Crystal record: Hf2Ta3Nb2C7 (I4mm)

The starting structure is that of TaC (Fm-3m), with 2/7 of the Ta replaced by Hf and 2/7 of the Ta replaced by Nb in one ordered arrangement.

Structure relaxed by PBEsol in the program VASP. Relaxed separately: the machine-learned potential MACE-MPA-0.

Computing times, on virtual CPUs of a shared server
Method | k-points | One run
PBEsol (VASP) | 9×9×9 | 3.1 min on 6 CPUs
MACE-MPA-0 | n/a | under 1 s on 1 CPU
One run is the wall time to compute the 14-atom cell from scratch, at fixed geometry with those k-points, plus any analysis of its bands, orbitals and charges, which differs between methods.

The density of states is a broadened average over interpolated bands, and can be 20% or more from the value at the Fermi level itself. The formation energy's elemental references include diamond-cubic C.

The crystal is tetragonal (I4mm). Its primitive cell in POSCAR format:
Hf2Ta3Nb2C7
1.0
-3.1724 0 0
0 -3.1724 0
-1.5862 1.5862 15.7054
C Nb Hf Ta
7 2 2 3
Direct
0.9291 0.0709 0.1417
0.3583 0.6417 0.2835
0.7851 0.2149 0.4298
0.2137 0.7863 0.5726
0.644 0.356 0.712
0.0704 0.9296 0.8592
0.4988 0.5012 0.0023
0.8578 0.1422 0.2844
0.1424 0.8576 0.7152
0.2864 0.7136 0.4271
0.5717 0.4283 0.8565
0.0003 0.9997 0.9995
0.4278 0.5722 0.1444
0.7141 0.2859 0.5717

Formation energy (eV/atom): PBEsol gives −0.775, MACE-MPA-0 gives −0.747
Volume per atom (Å³): PBEsol gives 11.29, MACE-MPA-0 gives 11.60
Bulk modulus (GPa): MACE-MPA-0 gives 332
Density of states within 0.4 eV of E_F (states/eV per atom): PBEsol gives 0.30

It has no band gap in PBEsol, and the states at the Fermi level are mainly Ta d, Nb d and C p.

At 0 K, MACE-MPA-0 finds no imaginary vibration in a supercell of 56 atoms.